Relaxed structures: KCu2BiCl6

In KCu2BiCl6, a fraction x of the Cu atoms was replaced by Ag. Every composition used one cell of 10 atoms with 2 of these sites, and the atoms and the lattice relaxed.

KCu2BiCl6 (R-3), relaxed in PBEsol+D3(BJ) (VASP) (doubtful: it relaxed to a cell whose proportions differ from the given one's by over 8%):
{"group": "R-3", "cell": {"a": 6.915, "c": 19.052}, "sites": [["Bi", "3b", 0, 0, 0.5], ["Cl", "18f", 0.0057, 0.6411, 0.9129], ["Cu", "6c", 0, 0, 0.2412], ["K", "3a", 0, 0, 0]]}

KCu2BiCl6 (R-3), relaxed in TM (VASP):
{"group": "R-3", "cell": {"a": 6.886, "c": 20.249}, "sites": [["Bi", "3b", 0, 0, 0.5], ["Cl", "18f", 0.0046, 0.3516, 0.9084], ["Cu", "6c", 0, 0, 0.2342], ["K", "3a", 0, 0, 0]]}

KCu2BiCl6 (R-3), relaxed in vdW-DF-cx (SIESTA):
{"group": "R-3", "cell": {"a": 6.911, "c": 21.096}, "sites": [["Bi", "3b", 0, 0, 0.5], ["Cl", "18f", 0.0046, 0.6586, 0.906], ["Cu", "6c", 0, 0, 0.2276], ["K", "3a", 0, 0, 0]]}

KCuAgBiCl6 (R3), relaxed in PBEsol (our DFT code):
{"group": "R3", "cell": {"a": 6.888, "c": 21.078}, "sites": [["Ag", "3a", 0, 0, 0.1794], ["Bi", "3a", 0, 0, 0.5075], ["Cl", "9b", 0.0062, 0.6512, 0.4353], ["Cl", "9b", 0.0435, 0.3444, 0.2466], ["Cu", "3a", 0, 0, 0.7717], ["K", "3a", 0, 0, 0.9958]]}

KCuAgBiCl6 (R3), relaxed in TM (VASP) (doubtful: it relaxed to a cell whose proportions differ from the given one's by over 8%):
{"group": "R3", "cell": {"a": 7.077, "c": 18.575}, "sites": [["Ag", "3a", 0, 0, 0.8209], ["Bi", "3a", 0, 0, 0.4937], ["Cl", "9b", 0.0155, 0.4106, 0.0742], ["Cl", "9b", 0.0277, 0.6856, 0.9024], ["Cu", "3a", 0, 0, 0.2372], ["K", "3a", 0, 0, 0.0185]]}

KCuAgBiCl6 (R3), relaxed in vdW-DF-cx (SIESTA) (doubtful: it relaxed to a cell whose proportions differ from the given one's by over 8%):
{"group": "R3", "cell": {"a": 7.099, "c": 19.06}, "sites": [["Ag", "3a", 0, 0, 0.8212], ["Bi", "3a", 0, 0, 0.4924], ["Cl", "9b", 0.0099, 0.4104, 0.0736], ["Cl", "9b", 0.0218, 0.6814, 0.9026], ["Cu", "3a", 0, 0, 0.2388], ["K", "3a", 0, 0, 0.0192]]}

KAg2BiCl6 (R-3), relaxed in PBEsol+D3(BJ) (VASP):
{"group": "R-3", "cell": {"a": 6.722, "c": 21.339}, "sites": [["Ag", "6c", 0, 0, 0.1704], ["Bi", "3b", 0, 0, 0.5], ["Cl", "18f", 0.0011, 0.3359, 0.0953], ["K", "3a", 0, 0, 0]]}
